Computed properties of Mo6Ru7 (R-3m)

This crystal was derived from Mo6Co7 (R-3m) by replacing Co by Ru.

Method
We optimised the atoms and lattice with plane-wave r2SCAN in our DFT code, keeping the symmetry. For comparison we relaxed it with the hybrid HSE06 (our DFT code), PBEsol (our DFT code) and the machine-learned potential PET-OMat-S.

Computing times, on virtual CPUs of a shared Intel Xeon server
Method | k-points | One run
r2SCAN (our DFT code) | 7×7×7 | 2.1 min on 1 CPU
r2SCAN (VASP) | 7×7×7 | not given
PBEsol (our DFT code) | 7×7×7 | 92 s on 1 CPU
HLE17 (VASP) | 7×7×7 | not given
r2SCAN+rVV10 (our DFT code) | 7×7×7 | 1.9 min on 1 CPU
HSE06 (our DFT code) | 7×7×7 | 87 s on 16 CPUs
PET-OMat-S | n/a | under 1 s on 1 CPU
One run is the wall time to compute the 13-atom cell from scratch, at fixed geometry with those k-points, plus any analysis of its bands, orbitals and charges, which differs between methods.

HSE06 tends to make a metal's bands too wide and its moments too large, so a GGA is often nearer to measurement. The density of states is a broadened average over interpolated bands, and can be 20% or more from the value at the Fermi level itself.

Structure
The crystal is trigonal (R-3m). Its primitive cell in POSCAR format:
Mo6Ru7
1.0
2.52 4.3647 0
-2.52 4.3647 0
0 -2.9098 8.781
Ru Mo
7 6
Direct
0 0 0
0.0929 0.5796 0.7655
0.9071 0.4204 0.2345
0.0929 0.0929 0.7655
0.9071 0.9071 0.2345
0.5796 0.0929 0.7655
0.4204 0.9071 0.2345
0.1631 0.1631 0.4893
0.8369 0.8369 0.5107
0.352 0.352 0.0559
0.648 0.648 0.9441
0.4536 0.4536 0.3608
0.5464 0.5464 0.6392

Properties
Property | r2SCAN | HSE06 | PBEsol | PET-OMat-S
Formation energy (eV/atom) | 0.157 | 0.188 | 0.152 | 0.137
Volume per atom (Å³) | 14.86 | 14.60 | 14.64 | 15.06
Bulk modulus (GPa) | n/a | n/a | 302 | 262
Density of states within 0.4 eV of E_F (states/eV per atom) | 1.03 | 0.78 | 1.06 | n/a
Highest phonon at Γ (cm⁻¹) | n/a | n/a | 322 | 306

It has no band gap in r2SCAN, and the states at the Fermi level are mainly Ru d and Mo d. It has none in HSE06 either.

Stability
At 0 K, PBEsol finds it unstable, with imaginary vibration at the zone centre (down to 61i cm⁻¹). In r2SCAN it is unstable against its elements.